Trigonal WMo2CrN4 from first principles

The starting structure is that of MoN (P6_3/mmc), with 1/4 of the Mo replaced by Cr and 1/4 of the Mo replaced by W in one ordered arrangement.

Method
The geometry is from PBE (GPAW, 850 eV cutoff) under symmetry constraints. Values from the machine-learned potential MACE-MPA-0 follow a separate relaxation.

Computing times, on virtual CPUs of a shared server
Method | k-points | One run
PBE (GPAW) | 16×16×4 | 3.6 min on 8 CPUs
r2SCAN (Quantum ESPRESSO) | 16×16×4 | not given
MACE-MPA-0 | n/a | under 1 s on 1 CPU
One run is the wall time to compute the 8-atom cell from scratch, at fixed geometry with those k-points, plus any analysis of its bands, orbitals and charges, which differs between methods.

The density of states is a broadened average over interpolated bands, and can be 20% or more from the value at the Fermi level itself. The properties listed below are for a state without spin. A further run found that under PBE a magnetic state lies lower, so the missing moment comes from the set-up and isn't that functional's prediction. The k-mesh alone can make changes of about 3% in the density of states, so its trend here is hardly resolved.

Structure
data_WMo2CrN4
_symmetry_space_group_name_H-M 'P3m1'
_symmetry_Int_Tables_number 156
_cell_length_a 2.841
_cell_length_b 2.841
_cell_length_c 11.096
_cell_angle_alpha 90
_cell_angle_beta 90
_cell_angle_gamma 120
loop_
_atom_site_label
_atom_site_fract_x
_atom_site_fract_y
_atom_site_fract_z
N1 0.3333 0.6667 0.3664
N2 0.6667 0.3333 0.636
N3 0.6667 0.3333 0.8809
N4 0.3333 0.6667 0.115
Cr1 0 0 0.0034
Mo1 0 0 0.2412
Mo2 0 0 0.4981
W1 0 0 0.759

Properties
Property | PBE | MACE-MPA-0
Formation energy (eV/atom) | −0.393 | −0.389
Volume per atom (Å³) | 9.69 | 9.68
Bulk modulus (GPa) | n/a | 409
Density of states at E_F (states/eV per atom) | 0.49 | n/a

It has no band gap in PBE, and the states at the Fermi level are mainly Cr d and Mo d.

Stability
At 0 K, MACE-MPA-0 finds no imaginary vibration in a supercell of 32 atoms.